Relaxed structures from a DFT study of Si on In's site in InSb (F-43m)

They can include metastable forms and reference structures, such as a clean host or a free molecule. Learned potentials proposed many of the starting structures, and made any amorphous part.

A periodic cell (In26Sb27Si, charge +1), relaxed in r2SCAN+rVV10:
54
Lattice="9.7811 0 -9.7811 0 9.7811 -9.7811 9.7811 9.7811 0" pbc="T T T"
Sb 11.302 11.312 -18.035
Sb 18.021 18.026 -18.023
Sb 14.674 14.675 -17.934
In 13.046 16.304 -16.298
Sb 11.413 8.157 -14.656
Sb 8.155 11.409 -14.656
Sb 14.673 11.415 -14.67
Sb 11.412 14.672 -14.671
Sb 17.933 14.674 -14.672
Sb 14.672 17.945 -14.672
In 9.784 9.78 -13.026
In 13.043 13.042 -13.037
In 16.298 16.302 -13.043
Sb 11.405 4.908 -11.407
Sb 8.145 8.151 -11.416
Sb 14.657 8.156 -11.412
Sb 4.904 11.413 -11.399
Sb 11.412 11.416 -11.413
Sb 8.156 14.658 -11.41
Sb 14.667 14.677 -11.407
Sb 18.033 11.312 -11.311
Sb 11.328 18.03 -11.318
In 6.538 3.243 -9.754
In 9.78 6.539 -9.781
In 6.537 9.781 -9.778
In 13.026 9.78 -9.783
In 9.782 13.028 -9.778
Si 9.78 19.543 -9.783
In 3.253 6.537 -9.743
Sb 8.152 4.906 -8.158
Sb 14.654 11.41 -8.159
Sb 11.407 14.66 -8.152
Sb 11.415 8.148 -8.148
Sb 4.907 8.16 -8.146
Sb 8.15 11.415 -8.147
In 6.535 0.035 -6.537
In 9.746 3.248 -6.535
In 3.265 3.263 -6.516
In 0.029 6.535 -6.526
In 6.519 6.514 -6.515
In 3.245 9.76 -6.532
In 9.779 9.775 -6.534
In 6.523 13.044 -6.521
Sb 4.891 4.889 -4.89
Sb 8.154 8.15 -4.901
Sb 11.404 11.409 -4.908
In 6.516 3.262 -3.261
In 3.266 6.514 -3.263
In 3.251 0.039 -3.246
In 0.033 3.245 -3.243
In 9.764 6.531 -3.245
In 6.536 9.752 -3.247
In 3.237 3.248 -0.025
In 6.532 6.532 -0.031

A periodic cell (In26Sb27Si, charge -1), relaxed in r2SCAN+rVV10 with forces of up to 0.12 eV/Å left:
54
Lattice="9.7811 0 -9.7811 0 9.7811 -9.7811 9.7811 9.7811 0" pbc="T T T"
In 16.334 16.354 -19.474
Sb 11.227 11.257 -18.143
Sb 14.637 14.627 -17.968
Sb 17.952 18.072 -17.878
In 16.288 13.045 -16.296
In 13.039 16.26 -16.308
In 19.51 16.318 -16.317
Sb 11.4 8.154 -14.686
Sb 8.117 11.423 -14.66
Sb 14.661 11.361 -14.701
Sb 11.377 14.617 -14.722
Sb 17.939 14.654 -14.656
Sb 14.662 17.883 -14.664
In 13.066 13.048 -13.077
In 6.533 6.508 -13.041
In 13.077 6.573 -13.042
In 9.787 9.802 -13.05
In 16.377 9.838 -12.978
In 9.876 16.349 -13.026
Sb 4.92 11.438 -11.451
Sb 11.428 4.926 -11.435
Sb 8.159 8.163 -11.419
Sb 14.712 8.181 -11.385
Sb 11.427 11.434 -11.421
Sb 14.718 14.636 -11.418
Sb 8.185 14.759 -11.389
Sb 11.485 18.061 -11.404
Sb 18.1 11.372 -11.259
In 13.067 16.316 -9.854
Si 9.718 19.381 -9.864
In 6.545 3.229 -9.764
In 9.796 6.535 -9.786
In 6.536 9.811 -9.794
In 13.054 9.806 -9.774
In 9.798 13.074 -9.792
Sb 8.151 4.919 -8.156
Sb 4.902 8.162 -8.183
Sb 8.168 11.441 -8.156
Sb 11.412 14.745 -8.18
Sb 11.43 8.158 -8.146
Sb 14.661 11.442 -8.12
In 9.742 3.18 -6.595
In 3.191 9.776 -6.61
In 3.247 3.337 -6.543
In 6.55 6.579 -6.517
In 9.806 9.809 -6.522
In 16.23 9.766 -6.475
Sb 4.912 4.935 -4.9
Sb 8.192 8.184 -4.864
Sb 11.443 11.456 -4.91
In 0.012 3.25 -3.251
In 13.087 9.797 -3.327
In 6.558 3.339 -3.24
In 3.203 3.197 -0.047

A periodic cell (In26Sb27Si, net moment 1 μB), relaxed in r2SCAN+rVV10 with forces of up to 0.11 eV/Å left:
54
Lattice="9.7811 0 -9.7811 0 9.7811 -9.7811 9.7811 9.7811 0" pbc="T T T"
In 16.323 16.327 -19.541
Sb 11.274 11.301 -18.068
Sb 17.99 18.035 -17.961
Sb 14.656 14.658 -17.944
In 16.299 13.048 -16.297
In 13.049 16.296 -16.294
In 19.553 16.312 -16.311
Sb 11.407 8.153 -14.672
Sb 8.142 11.413 -14.662
Sb 14.668 11.402 -14.675
Sb 11.403 14.657 -14.687
Sb 17.937 14.665 -14.656
Sb 14.675 17.929 -14.667
In 9.783 9.785 -13.037
In 16.336 9.785 -13.006
In 13.05 13.049 -13.042
In 9.805 16.324 -13.021
In 16.302 16.3 -13.042
Sb 11.41 4.91 -11.415
Sb 8.149 8.156 -11.413
Sb 14.675 8.155 -11.404
Sb 4.9 11.414 -11.418
Sb 11.415 11.417 -11.414
Sb 8.161 14.689 -11.401
Sb 14.689 14.666 -11.404
Sb 11.385 18.034 -11.35
Sb 18.052 11.339 -11.287
In 6.537 3.24 -9.759
In 9.782 6.535 -9.779
In 6.525 9.784 -9.779
In 13.037 9.783 -9.779
In 9.782 13.036 -9.779
In 13.033 16.312 -9.787
Si 9.758 19.488 -9.804
Sb 8.148 4.91 -8.151
Sb 4.892 8.154 -8.153
Sb 11.404 14.681 -8.157
Sb 11.417 8.15 -8.145
Sb 8.148 11.416 -8.146
Sb 14.661 11.414 -8.145
In 9.754 3.229 -6.551
In 3.225 9.778 -6.556
In 3.253 3.272 -6.526
In 6.518 6.529 -6.51
In 9.783 9.782 -6.523
In 16.291 9.784 -6.516
Sb 4.89 4.892 -4.89
Sb 8.159 8.155 -4.884
Sb 11.415 11.414 -4.898
In 3.265 0.004 -3.269
In 6.529 3.278 -3.25
In 3.269 6.529 -3.264
In 0.019 3.24 -3.242
In 3.227 3.229 -0.027

A periodic cell (In63Sb64Si, charge +1), relaxed in r2SCAN+rVV10:
128
Lattice="-13.0415 0 13.0415 0 13.0415 13.0415 -13.0415 13.0415 0" pbc="T T T"
In -3.236 3.233 0.033
In -9.801 9.804 0.039
In -3.236 0.038 3.233
In -0.039 3.236 3.236
In -13.008 9.802 3.243
In -9.805 13.011 3.239
In -6.53 3.268 3.267
In -9.775 6.514 3.268
In -3.269 6.528 3.267
In -6.513 9.774 3.271
Sb -4.891 4.89 4.891
Sb -8.15 8.15 4.893
Sb -11.41 11.412 4.91
Sb -14.673 14.672 4.911
In -9.775 3.267 6.512
In -3.27 3.267 6.531
In -6.522 6.517 6.521
In -16.302 9.786 6.523
In -9.774 9.773 6.53
In -3.268 9.771 6.515
In -13.041 13.042 6.542
In -9.785 16.302 6.525
Sb -4.894 8.148 8.15
Sb -8.152 4.89 8.151
Sb -11.419 8.153 8.153
Sb -14.675 11.412 8.158
Sb -8.153 11.419 8.153
Sb -17.935 14.667 8.154
Sb -11.411 14.676 8.159
Sb -14.665 17.932 8.152
In -9.805 0.039 9.807
In -13.007 3.235 9.806
In -6.514 3.269 9.777
In -16.3 6.524 9.783
In -9.775 6.529 9.774
In -3.268 6.513 9.774
In -19.563 9.787 9.785
In -13.041 9.787 9.784
In -6.53 9.772 9.773
In -0.03 9.8 9.803
In -16.3 13.045 9.786
In -9.787 13.04 9.785
In -3.238 13.006 9.802
In -13.044 16.3 9.786
In -6.523 16.299 9.784
In -9.782 19.56 9.786
Sb -11.414 4.911 11.412
Sb -14.676 8.161 11.409
Sb -8.153 8.152 11.418
Sb -17.928 11.411 11.411
Sb -11.414 11.414 11.414
Sb -4.91 11.411 11.41
Sb -21.174 14.673 11.416
Sb -14.67 14.671 11.414
Sb -8.159 14.675 11.409
Sb -17.931 17.933 11.419
Sb -11.41 17.928 11.411
Sb -14.67 21.174 11.411
In -9.811 3.235 13.008
In -13.044 6.545 13.041
In -16.301 9.786 13.045
In -9.786 9.784 13.04
In -3.24 9.801 13.005
In -19.541 13.042 13.045
In -13.042 13.042 13.042
In -6.544 13.039 13.039
In -16.298 16.299 13.04
In -9.786 16.299 13.044
In -13.042 19.542 13.043
In -19.565 19.561 13.049
Si -13.042 26.074 13.042
Sb -24.558 14.568 14.571
Sb -14.572 24.547 14.572
Sb -14.673 4.91 14.67
Sb -17.932 8.153 14.667
Sb -11.411 8.158 14.675
Sb -21.173 11.414 14.676
Sb -14.67 11.414 14.67
Sb -8.159 11.41 14.674
Sb -17.925 14.675 14.675
Sb -11.414 14.67 14.67
Sb -4.912 14.671 14.668
Sb -21.219 17.907 14.673
Sb -14.673 17.927 14.675
Sb -8.153 17.933 14.665
Sb -17.909 21.216 14.672
Sb -11.413 21.176 14.672
In -9.784 6.523 16.3
In -13.046 9.785 16.3
In -6.522 9.785 16.299
In -16.299 13.039 16.299
In -9.786 13.043 16.299
In -19.56 16.301 16.299
In -13.04 16.297 16.299
In -16.299 19.561 16.299
Sb -14.666 8.151 17.932
Sb -17.93 11.418 17.934
Sb -11.41 11.409 17.927
Sb -21.216 14.676 17.91
Sb -14.675 14.674 17.926
Sb -8.152 14.666 17.932
Sb -24.452 17.908 17.907
Sb -17.934 17.937 17.934
Sb -11.419 17.932 17.931
Sb -21.19 21.193 17.934
Sb -14.674 21.217 17.91
Sb -17.906 24.455 17.906
In -13.045 13.038 19.541
In -9.782 9.786 19.561
In -19.563 13.046 19.562
In -16.299 16.3 19.56
In -26.077 19.561 19.561
In -19.563 19.564 19.564
In -13.048 19.561 19.564
In -19.562 26.075 19.562
Sb -14.671 11.409 21.175
Sb -17.909 14.673 21.215
Sb -11.414 14.671 21.173
Sb -21.19 17.936 21.193
Sb -14.674 17.908 21.218
Sb -24.449 21.215 21.215
Sb -17.936 21.195 21.193
Sb -21.218 24.457 21.219
Sb -17.907 17.908 24.452
Sb -21.216 21.217 24.455
Sb -14.57 14.565 24.553
Sb -24.551 24.549 24.554
In -19.56 19.561 26.078

A periodic cell (In26Sb27Si, charge +1), relaxed in HSE06:
54
Lattice="9.7811 0 -9.7811 0 9.7811 -9.7811 9.7811 9.7811 0" pbc="T T T"
Sb 11.302 11.312 -18.035
Sb 18.021 18.026 -18.023
Sb 14.674 14.675 -17.934
In 13.046 16.304 -16.298
Sb 11.413 8.157 -14.656
Sb 8.155 11.409 -14.656
Sb 14.673 11.415 -14.67
Sb 11.412 14.672 -14.671
Sb 17.933 14.674 -14.672
Sb 14.672 17.945 -14.672
In 9.784 9.78 -13.026
In 13.043 13.042 -13.037
In 16.298 16.302 -13.043
Sb 11.405 4.908 -11.407
Sb 8.145 8.151 -11.416
Sb 14.657 8.156 -11.412
Sb 4.904 11.413 -11.399
Sb 11.412 11.416 -11.413
Sb 8.156 14.658 -11.41
Sb 14.667 14.677 -11.407
Sb 18.033 11.312 -11.311
Sb 11.328 18.03 -11.318
In 6.538 3.243 -9.754
In 9.78 6.539 -9.781
In 6.537 9.781 -9.778
In 13.026 9.78 -9.783
In 9.782 13.028 -9.778
Si 9.78 19.543 -9.783
In 3.253 6.537 -9.743
Sb 8.152 4.906 -8.158
Sb 14.654 11.41 -8.159
Sb 11.407 14.66 -8.152
Sb 11.415 8.148 -8.148
Sb 4.907 8.16 -8.146
Sb 8.15 11.415 -8.147
In 6.535 0.035 -6.537
In 9.746 3.248 -6.535
In 3.265 3.263 -6.516
In 0.029 6.535 -6.526
In 6.519 6.514 -6.515
In 3.245 9.76 -6.532
In 9.779 9.775 -6.534
In 6.523 13.044 -6.521
Sb 4.891 4.889 -4.89
Sb 8.154 8.15 -4.901
Sb 11.404 11.409 -4.908
In 6.516 3.262 -3.261
In 3.266 6.514 -3.263
In 3.251 0.039 -3.246
In 0.033 3.245 -3.243
In 9.764 6.531 -3.245
In 6.536 9.752 -3.247
In 3.237 3.248 -0.025
In 6.532 6.532 -0.031

A periodic cell (In26Sb27Si, net moment 1 μB), relaxed in HSE06:
54
Lattice="9.7811 0 -9.7811 0 9.7811 -9.7811 9.7811 9.7811 0" pbc="T T T"
In 16.323 16.327 -19.541
Sb 11.274 11.301 -18.068
Sb 17.99 18.035 -17.961
Sb 14.656 14.658 -17.944
In 16.299 13.048 -16.297
In 13.049 16.296 -16.294
In 19.553 16.312 -16.311
Sb 11.407 8.153 -14.672
Sb 8.142 11.413 -14.662
Sb 14.668 11.402 -14.675
Sb 11.403 14.657 -14.687
Sb 17.937 14.665 -14.656
Sb 14.675 17.929 -14.667
In 9.783 9.785 -13.037
In 16.336 9.785 -13.006
In 13.05 13.049 -13.042
In 9.805 16.324 -13.021
In 16.302 16.3 -13.042
Sb 11.41 4.91 -11.415
Sb 8.149 8.156 -11.413
Sb 14.675 8.155 -11.404
Sb 4.9 11.414 -11.418
Sb 11.415 11.417 -11.414
Sb 8.161 14.689 -11.401
Sb 14.689 14.666 -11.404
Sb 11.385 18.034 -11.35
Sb 18.052 11.339 -11.287
In 6.537 3.24 -9.759
In 9.782 6.535 -9.779
In 6.525 9.784 -9.779
In 13.037 9.783 -9.779
In 9.782 13.036 -9.779
In 13.033 16.312 -9.787
Si 9.758 19.488 -9.804
Sb 8.148 4.91 -8.151
Sb 4.892 8.154 -8.153
Sb 11.404 14.681 -8.157
Sb 11.417 8.15 -8.145
Sb 8.148 11.416 -8.146
Sb 14.661 11.414 -8.145
In 9.754 3.229 -6.551
In 3.225 9.778 -6.556
In 3.253 3.272 -6.526
In 6.518 6.529 -6.51
In 9.783 9.782 -6.523
In 16.291 9.784 -6.516
Sb 4.89 4.892 -4.89
Sb 8.159 8.155 -4.884
Sb 11.415 11.414 -4.898
In 3.265 0.004 -3.269
In 6.529 3.278 -3.25
In 3.269 6.529 -3.264
In 0.019 3.24 -3.242
In 3.227 3.229 -0.027

A periodic cell (In26Sb27Si, charge -1), relaxed in HSE06:
54
Lattice="9.7811 0 -9.7811 0 9.7811 -9.7811 9.7811 9.7811 0" pbc="T T T"
In 16.336 16.356 -19.473
Sb 11.227 11.257 -18.137
Sb 14.638 14.63 -17.968
Sb 17.934 18.072 -17.868
In 16.288 13.046 -16.299
In 13.04 16.263 -16.308
In 19.505 16.325 -16.314
Sb 11.402 8.154 -14.687
Sb 8.118 11.424 -14.667
Sb 14.663 11.367 -14.699
Sb 11.382 14.622 -14.719
Sb 17.937 14.652 -14.658
Sb 14.665 17.877 -14.668
In 9.784 9.804 -13.056
In 13.062 13.046 -13.074
In 6.534 6.51 -13.041
In 13.074 6.575 -13.039
In 16.375 9.836 -12.982
In 9.883 16.354 -13.022
Sb 4.916 11.437 -11.453
Sb 11.427 4.922 -11.433
Sb 8.16 8.164 -11.421
Sb 14.711 8.18 -11.384
Sb 11.422 11.43 -11.42
Sb 14.712 14.639 -11.421
Sb 8.184 14.757 -11.392
Sb 11.5 18.061 -11.421
Sb 18.087 11.375 -11.267
In 13.064 16.321 -9.858
Si 9.717 19.377 -9.867
In 6.546 3.236 -9.771
In 9.796 6.537 -9.786
In 6.53 9.81 -9.796
In 13.055 9.808 -9.773
In 9.797 13.075 -9.79
Sb 8.151 4.918 -8.155
Sb 4.901 8.157 -8.18
Sb 8.165 11.435 -8.158
Sb 11.411 14.745 -8.175
Sb 11.428 8.159 -8.147
Sb 14.669 11.44 -8.123
In 9.75 3.185 -6.593
In 3.194 9.781 -6.608
In 3.251 3.332 -6.543
In 6.549 6.575 -6.511
In 9.806 9.81 -6.52
In 16.23 9.763 -6.466
Sb 4.909 4.933 -4.895
Sb 8.195 8.181 -4.866
Sb 11.445 11.451 -4.904
In 13.098 9.787 -3.33
In 0.011 3.25 -3.247
In 6.562 3.335 -3.24
In 3.204 3.198 -0.042

A periodic cell (In26Sb27Si, charge +1), relaxed in DD-RSH-CAM:
54
Lattice="9.7811 0 -9.7811 0 9.7811 -9.7811 9.7811 9.7811 0" pbc="T T T"
Sb 11.302 11.312 -18.035
Sb 18.021 18.026 -18.023
Sb 14.674 14.675 -17.934
In 13.046 16.304 -16.298
Sb 11.413 8.157 -14.656
Sb 8.155 11.409 -14.656
Sb 14.673 11.415 -14.67
Sb 11.412 14.672 -14.671
Sb 17.933 14.674 -14.672
Sb 14.672 17.945 -14.672
In 9.784 9.78 -13.026
In 13.043 13.042 -13.037
In 16.298 16.302 -13.043
Sb 11.405 4.908 -11.407
Sb 8.145 8.151 -11.416
Sb 14.657 8.156 -11.412
Sb 4.904 11.413 -11.399
Sb 11.412 11.416 -11.413
Sb 8.156 14.658 -11.41
Sb 14.667 14.677 -11.407
Sb 18.033 11.312 -11.311
Sb 11.328 18.03 -11.318
In 6.538 3.243 -9.754
In 9.78 6.539 -9.781
In 6.537 9.781 -9.778
In 13.026 9.78 -9.783
In 9.782 13.028 -9.778
Si 9.78 19.543 -9.783
In 3.253 6.537 -9.743
Sb 8.152 4.906 -8.158
Sb 14.654 11.41 -8.159
Sb 11.407 14.66 -8.152
Sb 11.415 8.148 -8.148
Sb 4.907 8.16 -8.146
Sb 8.15 11.415 -8.147
In 6.535 0.035 -6.537
In 9.746 3.248 -6.535
In 3.265 3.263 -6.516
In 0.029 6.535 -6.526
In 6.519 6.514 -6.515
In 3.245 9.76 -6.532
In 9.779 9.775 -6.534
In 6.523 13.044 -6.521
Sb 4.891 4.889 -4.89
Sb 8.154 8.15 -4.901
Sb 11.404 11.409 -4.908
In 6.516 3.262 -3.261
In 3.266 6.514 -3.263
In 3.251 0.039 -3.246
In 0.033 3.245 -3.243
In 9.764 6.531 -3.245
In 6.536 9.752 -3.247
In 3.237 3.248 -0.025
In 6.532 6.532 -0.031

A periodic cell (In26Sb27Si, net moment 1 μB), relaxed in DD-RSH-CAM:
54
Lattice="9.7811 0 -9.7811 0 9.7811 -9.7811 9.7811 9.7811 0" pbc="T T T"
In 16.323 16.327 -19.541
Sb 11.274 11.301 -18.068
Sb 17.99 18.035 -17.961
Sb 14.656 14.658 -17.944
In 16.299 13.048 -16.297
In 13.049 16.296 -16.294
In 19.553 16.312 -16.311
Sb 11.407 8.153 -14.672
Sb 8.142 11.413 -14.662
Sb 14.668 11.402 -14.675
Sb 11.403 14.657 -14.687
Sb 17.937 14.665 -14.656
Sb 14.675 17.929 -14.667
In 9.783 9.785 -13.037
In 16.336 9.785 -13.006
In 13.05 13.049 -13.042
In 9.805 16.324 -13.021
In 16.302 16.3 -13.042
Sb 11.41 4.91 -11.415
Sb 8.149 8.156 -11.413
Sb 14.675 8.155 -11.404
Sb 4.9 11.414 -11.418
Sb 11.415 11.417 -11.414
Sb 8.161 14.689 -11.401
Sb 14.689 14.666 -11.404
Sb 11.385 18.034 -11.35
Sb 18.052 11.339 -11.287
In 6.537 3.24 -9.759
In 9.782 6.535 -9.779
In 6.525 9.784 -9.779
In 13.037 9.783 -9.779
In 9.782 13.036 -9.779
In 13.033 16.312 -9.787
Si 9.758 19.488 -9.804
Sb 8.148 4.91 -8.151
Sb 4.892 8.154 -8.153
Sb 11.404 14.681 -8.157
Sb 11.417 8.15 -8.145
Sb 8.148 11.416 -8.146
Sb 14.661 11.414 -8.145
In 9.754 3.229 -6.551
In 3.225 9.778 -6.556
In 3.253 3.272 -6.526
In 6.518 6.529 -6.51
In 9.783 9.782 -6.523
In 16.291 9.784 -6.516
Sb 4.89 4.892 -4.89
Sb 8.159 8.155 -4.884
Sb 11.415 11.414 -4.898
In 3.265 0.004 -3.269
In 6.529 3.278 -3.25
In 3.269 6.529 -3.264
In 0.019 3.24 -3.242
In 3.227 3.229 -0.027

A periodic cell (In26Sb27Si, charge -1), relaxed in DD-RSH-CAM:
54
Lattice="9.7811 0 -9.7811 0 9.7811 -9.7811 9.7811 9.7811 0" pbc="T T T"
In 16.337 16.358 -19.47
Sb 11.219 11.251 -18.145
Sb 14.637 14.628 -17.971
Sb 17.937 18.078 -17.87
In 16.285 13.046 -16.298
In 13.039 16.259 -16.309
In 19.503 16.327 -16.314
Sb 11.402 8.154 -14.688
Sb 8.119 11.425 -14.666
Sb 14.662 11.361 -14.7
Sb 11.377 14.619 -14.721
Sb 17.937 14.651 -14.658
Sb 14.663 17.874 -14.668
In 9.786 9.804 -13.056
In 13.063 13.047 -13.077
In 6.536 6.509 -13.039
In 13.075 6.576 -13.039
In 16.379 9.841 -12.978
In 9.886 16.356 -13.021
Sb 4.917 11.439 -11.452
Sb 11.429 4.923 -11.434
Sb 8.161 8.164 -11.42
Sb 14.715 8.18 -11.384
Sb 11.423 11.431 -11.421
Sb 14.713 14.637 -11.42
Sb 8.185 14.762 -11.391
Sb 11.498 18.065 -11.417
Sb 18.095 11.372 -11.259
In 13.065 16.322 -9.86
Si 9.717 19.37 -9.868
In 6.549 3.235 -9.772
In 9.796 6.536 -9.786
In 6.53 9.81 -9.795
In 13.055 9.807 -9.774
In 9.796 13.075 -9.791
Sb 8.152 4.918 -8.154
Sb 4.899 8.158 -8.179
Sb 8.165 11.437 -8.157
Sb 11.409 14.748 -8.177
Sb 11.429 8.159 -8.146
Sb 14.668 11.44 -8.123
In 9.752 3.18 -6.598
In 3.189 9.785 -6.613
In 3.25 3.334 -6.543
In 6.55 6.576 -6.511
In 9.805 9.809 -6.52
In 16.23 9.764 -6.465
Sb 4.91 4.933 -4.895
Sb 8.194 8.181 -4.862
Sb 11.443 11.452 -4.904
In 13.098 9.789 -3.33
In 0.009 3.249 -3.244
In 6.563 3.337 -3.24
In 3.2 3.194 -0.04
